Relaxed structures: Zn2SnSiAs4

In Zn2SnSiAs4, one Si atom in 4 was replaced by Ga, Ge or In. All runs used one cell of 32 atoms, in which the atoms and the lattice relaxed.

Zn2SnSiAs4 (I-4), relaxed in BEEF-vdW (VASP):
{"group": "I-4", "cell": {"a": 5.848, "c": 11.534}, "sites": [["As", "8g", 0.2287, 0.753, 0.8668], ["Si", "2d", 0, 0.5, 0.75], ["Sn", "2b", 0, 0, 0.5], ["Zn", "2a", 0, 0, 0], ["Zn", "2c", 0, 0.5, 0.25]]}

Ga substituting for Si in Zn2SnSiAs4 (I-4), 1 in 4, relaxed in r2SCAN (VASP):
{"group": "I-4", "cell": {"a": 8.092, "c": 22.923}, "sites": [["As", "8g", 0.012, 0.7462, 0.8067], ["As", "8g", 0.0121, 0.7404, 0.3098], ["As", "8g", 0.0126, 0.2432, 0.0584], ["As", "8g", 0.0138, 0.2481, 0.5608], ["Ga", "2b", 0, 0, 0.5], ["Si", "2a", 0, 0, 0], ["Si", "2c", 0, 0.5, 0.25], ["Si", "2d", 0, 0.5, 0.75], ["Sn", "8g", 0.2465, 0.2508, 0.8751], ["Zn", "4e", 0, 0, 0.2531], ["Zn", "4f", 0, 0.5, 0.5017], ["Zn", "8g", 0.2458, 0.7503, 0.8743]]}

Ga substituting for Si in Zn2SnSiAs4 (I-4), 1 in 4, relaxed in PBEsol (VASP):
{"group": "I-4", "cell": {"a": 8.07, "c": 22.876}, "sites": [["As", "8g", 0.0131, 0.7476, 0.8067], ["As", "8g", 0.0134, 0.7416, 0.31], ["As", "8g", 0.0135, 0.2447, 0.0583], ["As", "8g", 0.015, 0.2487, 0.5606], ["Ga", "2b", 0, 0, 0.5], ["Si", "2a", 0, 0, 0], ["Si", "2c", 0, 0.5, 0.25], ["Si", "2d", 0, 0.5, 0.75], ["Sn", "8g", 0.2465, 0.2509, 0.8751], ["Zn", "4e", 0, 0, 0.2532], ["Zn", "4f", 0, 0.5, 0.5018], ["Zn", "8g", 0.2455, 0.7507, 0.8745]]}

Ga substituting for Si in Zn2SnSiAs4 (I-4), 1 in 4, relaxed in BEEF-vdW (VASP):
{"group": "I-4", "cell": {"a": 8.249, "c": 23.341}, "sites": [["As", "8g", 0.0118, 0.7452, 0.8063], ["As", "8g", 0.012, 0.7391, 0.3097], ["As", "8g", 0.0121, 0.2422, 0.058], ["As", "8g", 0.0137, 0.2475, 0.561], ["Ga", "2b", 0, 0, 0.5], ["Si", "2a", 0, 0, 0], ["Si", "2c", 0, 0.5, 0.25], ["Si", "2d", 0, 0.5, 0.75], ["Sn", "8g", 0.2463, 0.2505, 0.8749], ["Zn", "4e", 0, 0, 0.2534], ["Zn", "4f", 0, 0.5, 0.5022], ["Zn", "8g", 0.2453, 0.751, 0.8743]]}

Ge substituting for Si in Zn2SnSiAs4 (I-4), 1 in 4, relaxed in r2SCAN (VASP):
{"group": "I-4", "cell": {"a": 8.13, "c": 22.744}, "sites": [["As", "8g", 0.0118, 0.7412, 0.3088], ["As", "8g", 0.0121, 0.242, 0.0586], ["As", "8g", 0.0123, 0.7432, 0.8078], ["As", "8g", 0.013, 0.2479, 0.5605], ["Ge", "2b", 0, 0, 0.5], ["Si", "2a", 0, 0, 0], ["Si", "2c", 0, 0.5, 0.25], ["Si", "2d", 0, 0.5, 0.75], ["Sn", "8g", 0.2485, 0.249, 0.8746], ["Zn", "4e", 0, 0, 0.2511], ["Zn", "4f", 0, 0.5, 0.5001], ["Zn", "8g", 0.248, 0.2491, 0.1257]]}

Ge substituting for Si in Zn2SnSiAs4 (I-4), 1 in 4, relaxed in PBEsol (VASP):
{"group": "I-4", "cell": {"a": 8.111, "c": 22.691}, "sites": [["As", "8g", 0.0129, 0.7424, 0.3089], ["As", "8g", 0.0131, 0.2433, 0.0585], ["As", "8g", 0.0134, 0.7446, 0.8077], ["As", "8g", 0.0142, 0.2492, 0.5605], ["Ge", "2b", 0, 0, 0.5], ["Si", "2a", 0, 0, 0], ["Si", "2c", 0, 0.5, 0.25], ["Si", "2d", 0, 0.5, 0.75], ["Sn", "8g", 0.2485, 0.2491, 0.8746], ["Zn", "4e", 0, 0, 0.2513], ["Zn", "4f", 0, 0.5, 0.5001], ["Zn", "8g", 0.2479, 0.249, 0.1257]]}

Ge substituting for Si in Zn2SnSiAs4 (I-4), 1 in 4, relaxed in BEEF-vdW (VASP):
{"group": "I-4", "cell": {"a": 8.288, "c": 23.156}, "sites": [["As", "8g", 0.0116, 0.7425, 0.8073], ["As", "8g", 0.0119, 0.241, 0.0583], ["As", "8g", 0.0119, 0.7397, 0.3088], ["As", "8g", 0.0133, 0.2476, 0.5608], ["Ge", "2b", 0, 0, 0.5], ["Si", "2a", 0, 0, 0], ["Si", "2c", 0, 0.5, 0.25], ["Si", "2d", 0, 0.5, 0.75], ["Sn", "8g", 0.2486, 0.2488, 0.8745], ["Zn", "4e", 0, 0, 0.2516], ["Zn", "4f", 0, 0.5, 0.5005], ["Zn", "8g", 0.247, 0.248, 0.126]]}

In substituting for Si in Zn2SnSiAs4 (I-4), 1 in 4, relaxed in r2SCAN (VASP):
{"group": "I-4", "cell": {"a": 8.122, "c": 23.074}, "sites": [["As", "8g", 0.0118, 0.7384, 0.3105], ["As", "8g", 0.0122, 0.2425, 0.0583], ["As", "8g", 0.0122, 0.7493, 0.8046], ["As", "8g", 0.0137, 0.2606, 0.5652], ["In", "2b", 0, 0, 0.5], ["Si", "2a", 0, 0, 0], ["Si", "2c", 0, 0.5, 0.25], ["Si", "2d", 0, 0.5, 0.75], ["Sn", "8g", 0.2432, 0.2474, 0.8737], ["Zn", "4e", 0, 0, 0.2559], ["Zn", "4f", 0, 0.5, 0.5011], ["Zn", "8g", 0.2427, 0.7545, 0.8731]]}

In substituting for Si in Zn2SnSiAs4 (I-4), 1 in 4, relaxed in PBEsol (VASP):
{"group": "I-4", "cell": {"a": 8.098, "c": 23.021}, "sites": [["As", "8g", 0.0128, 0.7507, 0.8046], ["As", "8g", 0.0129, 0.7395, 0.3107], ["As", "8g", 0.0133, 0.2439, 0.0582], ["As", "8g", 0.0154, 0.2613, 0.565], ["In", "2b", 0, 0, 0.5], ["Si", "2a", 0, 0, 0], ["Si", "2c", 0, 0.5, 0.25], ["Si", "2d", 0, 0.5, 0.75], ["Sn", "8g", 0.2433, 0.2476, 0.8739], ["Zn", "4e", 0, 0, 0.256], ["Zn", "4f", 0, 0.5, 0.501], ["Zn", "8g", 0.2423, 0.7552, 0.8729]]}

In substituting for Si in Zn2SnSiAs4 (I-4), 1 in 4, relaxed in BEEF-vdW (VASP):
{"group": "I-4", "cell": {"a": 8.28, "c": 23.496}, "sites": [["As", "8g", 0.0116, 0.7373, 0.3102], ["As", "8g", 0.0118, 0.2416, 0.058], ["As", "8g", 0.0121, 0.748, 0.8044], ["As", "8g", 0.0134, 0.2596, 0.5654], ["In", "2b", 0, 0, 0.5], ["Si", "2a", 0, 0, 0], ["Si", "2c", 0, 0.5, 0.25], ["Si", "2d", 0, 0.5, 0.75], ["Sn", "8g", 0.2432, 0.2471, 0.8735], ["Zn", "4e", 0, 0, 0.2557], ["Zn", "4f", 0, 0.5, 0.5017], ["Zn", "8g", 0.2427, 0.7548, 0.8731]]}
